Relaxed structures: ZrAl

In ZrAl, every Al atom was replaced by Zn or Rh. Each began in the structure of ZrAl, and the atoms and the lattice relaxed within its symmetry.

ZrAl (Pnma), relaxed in r2SCAN (our DFT code):
{"group": "Pnma", "cell": {"a": 5.763, "b": 4.662, "c": 5.772}, "sites": [["Al", "4c", 0.0767, 0.25, 0.3716], ["Zr", "4c", 0.1332, 0.25, 0.8742]]}

ZrAl (Pnma), relaxed in PBEsol (our DFT code):
{"group": "Pnma", "cell": {"a": 5.681, "b": 4.658, "c": 5.734}, "sites": [["Al", "4c", 0.0797, 0.25, 0.3718], ["Zr", "4c", 0.1312, 0.25, 0.8753]]}

ZrAl (Pnma), relaxed in LDA (VASP):
{"group": "Pnma", "cell": {"a": 5.646, "b": 4.622, "c": 5.697}, "sites": [["Al", "4c", 0.08, 0.25, 0.3721], ["Zr", "4c", 0.1315, 0.25, 0.8759]]}

ZrAl (Pnma), relaxed in r2SCAN+SOC (our DFT code):
{"group": "Pnma", "cell": {"a": 5.764, "b": 4.663, "c": 5.773}, "sites": [["Al", "4c", 0.0768, 0.25, 0.3716], ["Zr", "4c", 0.1332, 0.25, 0.8742]]}

ZrAl (Pnma), relaxed in rMS-RPBEl (VASP):
{"group": "Pnma", "cell": {"a": 5.742, "b": 4.71, "c": 5.788}, "sites": [["Al", "4c", 0.079, 0.25, 0.3708], ["Zr", "4c", 0.1314, 0.25, 0.8743]]}

ZrAl (Pnma), relaxed in HSE12s (our DFT code):
{"group": "Pnma", "cell": {"a": 5.76, "b": 4.659, "c": 5.753}, "sites": [["Al", "4c", 0.077, 0.25, 0.37], ["Zr", "4c", 0.1337, 0.25, 0.8732]]}

ZrAl (Pnma), relaxed in HSE06 (our DFT code):
{"group": "Pnma", "cell": {"a": 5.751, "b": 4.664, "c": 5.753}, "sites": [["Al", "4c", 0.0777, 0.25, 0.3701], ["Zr", "4c", 0.1332, 0.25, 0.8735]]}

ZrZn (Pnma), relaxed in r2SCAN (our DFT code):
{"group": "Pnma", "cell": {"a": 5.981, "b": 4.397, "c": 5.669}, "sites": [["Zn", "4c", 0.0678, 0.25, 0.3723], ["Zr", "4c", 0.148, 0.25, 0.8701]]}

ZrZn (Pnma), relaxed in PBEsol (our DFT code):
{"group": "Pnma", "cell": {"a": 5.83, "b": 4.399, "c": 5.633}, "sites": [["Zn", "4c", 0.0695, 0.25, 0.3725], ["Zr", "4c", 0.1452, 0.25, 0.8705]]}

ZrZn (Pnma), relaxed in LDA (VASP):
{"group": "Pnma", "cell": {"a": 5.768, "b": 4.36, "c": 5.589}, "sites": [["Zn", "4c", 0.0697, 0.25, 0.3729], ["Zr", "4c", 0.1448, 0.25, 0.8709]]}

ZrZn (Pnma), relaxed in r2SCAN+SOC (our DFT code):
{"group": "Pnma", "cell": {"a": 5.983, "b": 4.395, "c": 5.668}, "sites": [["Zn", "4c", 0.0677, 0.25, 0.3723], ["Zr", "4c", 0.1481, 0.25, 0.8701]]}

ZrZn (Pnma), relaxed in HSE12s (our DFT code):
{"group": "Pnma", "cell": {"a": 5.964, "b": 4.464, "c": 5.703}, "sites": [["Zn", "4c", 0.0712, 0.25, 0.3706], ["Zr", "4c", 0.1455, 0.25, 0.8685]]}

ZrZn (Pnma), relaxed in HSE06 (our DFT code):
{"group": "Pnma", "cell": {"a": 5.955, "b": 4.449, "c": 5.69}, "sites": [["Zn", "4c", 0.0715, 0.25, 0.3711], ["Zr", "4c", 0.1454, 0.25, 0.8684]]}

ZrRh (Pnma), relaxed in r2SCAN (our DFT code):
{"group": "Pnma", "cell": {"a": 6.151, "b": 4.476, "c": 5.256}, "sites": [["Rh", "4c", 0.0465, 0.25, 0.3298], ["Zr", "4c", 0.1765, 0.25, 0.8588]]}

ZrRh (Pnma), relaxed in PBEsol (our DFT code):
{"group": "Pnma", "cell": {"a": 6.056, "b": 4.442, "c": 5.248}, "sites": [["Rh", "4c", 0.0469, 0.25, 0.3317], ["Zr", "4c", 0.175, 0.25, 0.859]]}

ZrRh (Pnma), relaxed in LDA (VASP):
{"group": "Pnma", "cell": {"a": 6.017, "b": 4.41, "c": 5.222}, "sites": [["Rh", "4c", 0.0469, 0.25, 0.3316], ["Zr", "4c", 0.175, 0.25, 0.8588]]}

ZrRh (Pnma), relaxed in r2SCAN+SOC (our DFT code):
{"group": "Pnma", "cell": {"a": 6.149, "b": 4.476, "c": 5.259}, "sites": [["Rh", "4c", 0.0465, 0.25, 0.33], ["Zr", "4c", 0.1765, 0.25, 0.8589]]}

ZrRh (Pnma), relaxed in rMS-RPBEl (VASP):
{"group": "Pnma", "cell": {"a": 6.118, "b": 4.474, "c": 5.292}, "sites": [["Rh", "4c", 0.0461, 0.25, 0.3319], ["Zr", "4c", 0.1757, 0.25, 0.8591]]}

ZrRh (Pnma), relaxed in HSE12s (our DFT code):
{"group": "Pnma", "cell": {"a": 6.107, "b": 4.487, "c": 5.2}, "sites": [["Rh", "4c", 0.0464, 0.25, 0.3285], ["Zr", "4c", 0.1772, 0.25, 0.8597]]}

ZrRh (Pnma), relaxed in HSE06 (our DFT code):
{"group": "Pnma", "cell": {"a": 6.102, "b": 4.502, "c": 5.209}, "sites": [["Rh", "4c", 0.0462, 0.25, 0.3286], ["Zr", "4c", 0.1769, 0.25, 0.8602]]}

ZrRh (Pnma), held on the lattice of ZrAl, relaxed in r2SCAN (our DFT code):
{"group": "Pnma", "cell": {"a": 5.763, "b": 4.662, "c": 5.772}, "sites": [["Rh", "4c", 0.0497, 0.25, 0.3282], ["Zr", "4c", 0.1754, 0.25, 0.8765]]}

ZrRh (Pnma), held on the lattice of ZrAl, relaxed in PBEsol (our DFT code):
{"group": "Pnma", "cell": {"a": 5.679, "b": 4.66, "c": 5.734}, "sites": [["Rh", "4c", 0.0538, 0.25, 0.3341], ["Zr", "4c", 0.1718, 0.25, 0.8753]]}

ZrRh (Pnma), held on the lattice of ZrAl, relaxed in LDA (VASP):
{"group": "Pnma", "cell": {"a": 5.644, "b": 4.623, "c": 5.698}, "sites": [["Rh", "4c", 0.0528, 0.25, 0.3326], ["Zr", "4c", 0.1723, 0.25, 0.8747]]}

ZrRh (Pnma), held on the lattice of ZrAl, relaxed in r2SCAN+SOC (our DFT code):
{"group": "Pnma", "cell": {"a": 5.763, "b": 4.664, "c": 5.773}, "sites": [["Rh", "4c", 0.0498, 0.25, 0.3284], ["Zr", "4c", 0.1752, 0.25, 0.8764]]}

ZrRh (Pnma), held on the lattice of ZrAl, relaxed in HSE12s (our DFT code):
{"group": "Pnma", "cell": {"a": 5.759, "b": 4.66, "c": 5.753}, "sites": [["Rh", "4c", 0.0473, 0.25, 0.3241], ["Zr", "4c", 0.1784, 0.25, 0.8805]]}

ZrRh (Pnma), held on the lattice of ZrAl, relaxed in HSE06 (our DFT code):
{"group": "Pnma", "cell": {"a": 5.748, "b": 4.666, "c": 5.754}, "sites": [["Rh", "4c", 0.048, 0.25, 0.3256], ["Zr", "4c", 0.1772, 0.25, 0.8802]]}
